In2CuSn (P3m1)

This crystal was derived from Ag2CuSn (P3m1; itself made from Ag3Sn by substitution) by replacing Ag by In.

How was it computed?
We optimised the atoms and lattice with plane-wave PBE in GPAW, keeping the symmetry. For comparison we relaxed it with the machine-learned potential PET-OMat-S.

Computing times, on virtual CPUs of a shared server
Method | k-points | One run
PBE (GPAW) | 15×15×4 | 2.5 min on 2 CPUs
PET-OMat-S | n/a | under 1 s on 1 CPU
One run is the wall time to compute the 4-atom cell from scratch, at fixed geometry with those k-points, plus any analysis of its bands, orbitals and charges, which differs between methods.

A machine-learned potential finds that this structure, once disturbed, distorts and gains at least 45 meV per atom. The density of states is a broadened average over interpolated bands, and can be 20% or more from the value at the Fermi level itself. The Fermi velocity is from interpolated bands, which at times puts it 10 to 20% too low.

Where are the atoms?
The crystal is trigonal, P3m1 (No. 156), with a = 3.460 Å, c = 9.101 Å. Its sites are Cu 1a (0, 0, 0.251); In 1b (1/3, 2/3, 0.458), 1a (0, 0, 0.746); Sn 1b (1/3, 2/3, 0.046).

What does the calculation predict?
Property | PBE | PET-OMat-S
Formation energy (eV/atom) | 0.101 | 0.095
Volume per atom (Å³) | 23.59 | 23.69
Density of states at E_F (states/eV per atom) | 0.46 | n/a
Mean Fermi velocity (10⁵ m/s) | 9.5 | n/a

It has no band gap in PBE.

What is known of its stability?
At 0 K, PET-OMat-S finds a vibration that is very soft or unstable. In PBE it is unstable against its elements.